Tetragonal ZrPd5In from first principles

This crystal was modelled from ZrPd5Ga (P4/mmm) by replacing Ga by In.

Method
Structure relaxed by r2SCAN in our DFT code. Relaxed separately: the hybrid HSE06 (our DFT code), PBEsol (our DFT code) and the machine-learned potential MACE-MPA-0.

Computing times, on virtual CPUs of a shared AMD EPYC server
Method | k-points | One run
r2SCAN (our DFT code) | 9×9×5 | 44 s on 1 CPU
r2SCAN (VASP) | 9×9×5 | not given
PBEsol (our DFT code) | 9×9×5 | 36 s on 1 CPU
rSCAN (GPAW) | 9×9×5 | not given
HSE06 (our DFT code) | 7×7×4 | 38 s on 4 CPUs
MACE-MPA-0 | n/a | under 1 s on 1 CPU
One run is the wall time to compute the 7-atom cell from scratch, at fixed geometry with those k-points, plus any analysis of its bands, orbitals and charges, which differs between methods.

HSE06 tends to make a metal's bands too wide and its moments too large, so a GGA is often nearer to measurement. The density of states is a broadened average over interpolated bands, and can be 20% or more from the value at the Fermi level itself.

Structure
data_ZrPd5In
_symmetry_space_group_name_H-M 'P4/mmm'
_symmetry_Int_Tables_number 123
_cell_length_a 4.013
_cell_length_b 4.013
_cell_length_c 7.549
_cell_angle_alpha 90
_cell_angle_beta 90
_cell_angle_gamma 90
loop_
_atom_site_label
_atom_site_fract_x
_atom_site_fract_y
_atom_site_fract_z
In1 0.5 0.5 0.5
Zr1 0 0 0
Pd1 0.5 0.5 0
Pd2 0 0.5 0.2589

Stability
At 0 K, PBEsol finds no imaginary vibration at the zone centre.

Properties
Formation energy (eV/atom): r2SCAN gives −0.681, HSE06 gives −0.830, PBEsol gives −0.642, MACE-MPA-0 gives −0.601
Volume per atom (Å³): r2SCAN gives 17.36, HSE06 gives 17.33, PBEsol gives 17.01, MACE-MPA-0 gives 18.03
Bulk modulus (GPa): r2SCAN gives 145, HSE06 gives 142, PBEsol gives 152, MACE-MPA-0 gives 117
Density of states at E_F (states/eV per atom): r2SCAN gives 0.20, HSE06 gives 0.17, PBEsol gives 0.24
Shear modulus (GPa): r2SCAN gives 56, HSE06 gives 59, PBEsol gives 61, MACE-MPA-0 gives 46
Debye temperature from elasticity (K): r2SCAN gives 304, HSE06 gives 311, PBEsol gives 315, MACE-MPA-0 gives 276
Highest phonon at Γ (cm⁻¹): HSE06 gives 211, PBEsol gives 215, MACE-MPA-0 gives 195

It has no band gap in r2SCAN. It has none in HSE06 either.